Relaxed structures: CaAu2Si2

The outermost plane of Au on both faces of a (100) film of CaAu2Si2 was replaced by Ni, Cu or Ag. The film has 25 atoms in its cell. They relaxed, at the in-plane lattice that an earlier step gave it.

A (100) film of CaAu2Si2, about 11 Å thick, relaxed in PBEsol:
25
Lattice="9.9852 0 0 0 4.3063 0 0 0 21.6124" pbc="T T F"
Si 1.177 2.153 6.355
Si 8.808 2.153 6.355
Au 2.319 0 6.579
Au 7.666 0 6.579
Ca 4.993 2.153 6.66
Si 3.822 0 8.598
Si 6.164 0 8.598
Ca 0 0 8.711
Au 2.472 2.153 8.661
Au 7.514 2.153 8.661
Au 2.553 0 10.806
Au 7.432 0 10.806
Si 1.147 2.153 10.806
Ca 4.993 2.153 10.806
Si 8.839 2.153 10.806
Ca 0 0 12.901
Si 3.822 0 13.014
Si 6.164 0 13.014
Au 2.472 2.153 12.951
Au 7.514 2.153 12.951
Au 2.319 0 15.033
Au 7.666 0 15.033
Ca 4.993 2.153 14.952
Si 1.177 2.153 15.257
Si 8.808 2.153 15.257

A (100) film of CaAu2Si2, about 11 Å thick, with Ni for the outermost Au, relaxed in PBEsol:
25
Lattice="9.9852 0 0 0 4.3063 0 0 0 21.9014" pbc="T T F"
Si 1.251 2.153 6.616
Si 8.734 2.153 6.616
Ca 4.993 2.153 6.855
Ni 2.222 0 7.045
Ni 7.763 0 7.045
Si 3.796 0 8.726
Si 6.189 0 8.726
Au 2.495 2.153 8.744
Au 7.49 2.153 8.744
Ca 0 0 8.854
Au 2.553 0 10.951
Au 7.432 0 10.951
Si 1.158 2.153 10.951
Ca 4.993 2.153 10.951
Si 8.827 2.153 10.951
Ca 0 0 13.048
Si 3.796 0 13.175
Si 6.189 0 13.175
Au 2.495 2.153 13.157
Au 7.49 2.153 13.157
Ni 2.222 0 14.856
Ni 7.763 0 14.856
Ca 4.993 2.153 15.046
Si 1.251 2.153 15.286
Si 8.734 2.153 15.286

A (100) film of CaAu2Si2, about 11 Å thick, with Cu for the outermost Au, relaxed in PBEsol:
25
Lattice="9.9852 0 0 0 4.3063 0 0 0 21.9014" pbc="T T F"
Si 1.177 2.153 6.577
Si 8.808 2.153 6.577
Cu 2.232 0 6.941
Cu 7.753 0 6.941
Ca 4.993 2.153 6.87
Au 2.483 2.153 8.735
Au 7.503 2.153 8.735
Si 3.818 0 8.752
Si 6.167 0 8.752
Ca 0 0 8.878
Au 2.53 0 10.951
Au 7.455 0 10.951
Si 1.155 2.153 10.951
Ca 4.993 2.153 10.951
Si 8.831 2.153 10.951
Ca 0 0 13.023
Si 3.818 0 13.15
Si 6.167 0 13.15
Au 2.483 2.153 13.167
Au 7.503 2.153 13.167
Cu 2.232 0 14.961
Cu 7.753 0 14.961
Ca 4.993 2.153 15.031
Si 1.177 2.153 15.325
Si 8.808 2.153 15.325

A (100) film of CaAu2Si2, about 11 Å thick, with Ag for the outermost Au, relaxed in PBEsol:
25
Lattice="9.9852 0 0 0 4.3063 0 0 0 21.9014" pbc="T T F"
Si 1.149 2.153 6.529
Si 8.836 2.153 6.529
Ag 2.367 0 6.692
Ag 7.618 0 6.692
Ca 4.993 2.153 6.851
Au 2.469 2.153 8.742
Au 7.516 2.153 8.742
Ca 0 0 8.831
Si 3.83 0 8.801
Si 6.155 0 8.801
Au 2.505 0 10.951
Au 7.48 0 10.951
Si 1.153 2.153 10.951
Ca 4.993 2.153 10.951
Si 8.832 2.153 10.951
Ca 0 0 13.07
Si 3.83 0 13.101
Si 6.155 0 13.101
Au 2.469 2.153 13.159
Au 7.516 2.153 13.159
Ca 4.993 2.153 15.05
Ag 2.367 0 15.209
Ag 7.618 0 15.209
Si 1.149 2.153 15.372
Si 8.836 2.153 15.372
